La3SbTe2 (Immm)

This crystal was modelled from Sc3SbTe2 (Immm) by replacing Sc by La.

Method
Our DFT code relaxed the cell in r2SCAN, with our DFT code's soft PAW datasets, plane waves to 500 eV, Gaussian smearing of 0.1 eV. A copy was also relaxed with the hybrid HSE06 (our DFT code), PBEsol (our DFT code) and the hybrid HISS+SOC (our DFT code).

Computing times, on virtual CPUs of a shared Intel Xeon server
Method | k-points | One run
r2SCAN (our DFT code) | 10×10×10 | 3.1 min on 4 CPUs
PBEsol (our DFT code) | 10×10×10 | 2.8 min on 2 CPUs
r2SCAN+D3(BJ)+SOC (our DFT code) | 10×10×10 | 5.8 min on 4 CPUs
OFR2 (VASP) | 10×10×10 | not given
HISS+SOC (our DFT code) | 8×8×8 | 15 min on 16 CPUs
HSE06 (our DFT code) | 8×8×8 | 3.2 min on 12 CPUs
One run is the wall time to compute the 6-atom cell from scratch, at fixed geometry with those k-points, plus any analysis of its bands, orbitals and charges, which differs between methods.

HSE06 tends to make a metal's bands too wide and its moments too large, so a GGA is often nearer to measurement. HISS+SOC tends to make a metal's bands too wide and its moments too large, so a GGA is often nearer to measurement. HISS is a doubly range-separated hybrid on PBE, with exact exchange only at middle range. The density of states is a broadened average over interpolated bands, and can be 20% or more from the value at the Fermi level itself.

Structure
The crystal is orthorhombic (Immm). Its primitive cell in fractional coordinates:
a, b, c = 4.609, 6.512, 7.986 Å; α, β, γ = 114.06°, 106.77°, 90°
La 0 0 0
La 0.6617 0.6617 0.3234
La 0.3383 0.3383 0.6766
Sb 0 0.5 0
Te 0.332 0.832 0.6641
Te 0.668 0.168 0.3359

Properties
Property | Method and value
Formation energy (eV/atom) | r2SCAN gives −1.773, HSE06 gives −1.755, PBEsol gives −1.519
Volume per atom (Å³) | r2SCAN gives 34.61, HSE06 gives 34.05, PBEsol gives 32.96, HISS+SOC gives 34.16
Bulk modulus (GPa) | PBEsol gives 60
Density of states at E_F (states/eV per atom) | r2SCAN gives 0.55, HSE06 gives 0.43, PBEsol gives 0.55, HISS+SOC gives 0.42
Shear modulus (GPa) | PBEsol gives 29
Debye temperature from elasticity (K) | PBEsol gives 217
Highest phonon at Γ (cm⁻¹) | r2SCAN gives 149, HSE06 gives 154, PBEsol gives 155

It has no band gap in r2SCAN, and the states at the Fermi level are mainly La d. It has none in HISS+SOC or HSE06 either.

Stability
At 0 K, r2SCAN finds no imaginary vibration at the zone centre, though the machine-learned potential PET-OMAD-S finds almost no stiffness against one strain.